Relaxed structures: VO2

Shear strain was applied to VO2 between [110] and [001]. The strain is the decrease of the right angle between them, in hundredths of a radian. Only the atoms relaxed in the strained cells.

VO2 (P42/mnm), +0.75% shear strain between [110] and [001], spin-polarized, relaxed in r2SCAN (VASP):
{"group": "C2/m", "cell": {"a": 6.427, "b": 6.427, "c": 2.836, "beta": 90.43}, "sites": [["O", "4h", 0, 0.1998, 0.5], ["O", "4i", 0.1999, 0.5, 0.0013], ["V", "2a", 0, 0, 0], ["V", "2d", 0, 0.5, 0.5]]}

VO2 (P42/mnm), +0.75% shear strain between [110] and [001], spin-polarized, relaxed in PBEsol (Quantum ESPRESSO):
{"group": "C2/m", "cell": {"a": 6.418, "b": 6.418, "c": 2.804, "beta": 90.43}, "sites": [["O", "4h", 0, 0.201, 0.5], ["O", "4i", 0.201, 0.5, 0.0017], ["V", "2a", 0, 0, 0], ["V", "2d", 0, 0.5, 0.5]]}

VO2 (P42/mnm), +1.5% shear strain between [110] and [001], spin-polarized, relaxed in r2SCAN (VASP):
{"group": "C2/m", "cell": {"a": 6.427, "b": 6.427, "c": 2.836, "beta": 90.86}, "sites": [["O", "4h", 0, 0.1998, 0.5], ["O", "4i", 0.1998, 0.5, 0.0026], ["V", "2a", 0, 0, 0], ["V", "2d", 0, 0.5, 0.5]]}

VO2 (P42/mnm), +1.5% shear strain between [110] and [001], spin-polarized, relaxed in PBEsol (Quantum ESPRESSO):
{"group": "C2/m", "cell": {"a": 6.418, "b": 6.418, "c": 2.804, "beta": 90.86}, "sites": [["O", "4h", 0, 0.201, 0.5], ["O", "4i", 0.201, 0.5, 0.0034], ["V", "2a", 0, 0, 0], ["V", "2d", 0, 0.5, 0.5]]}
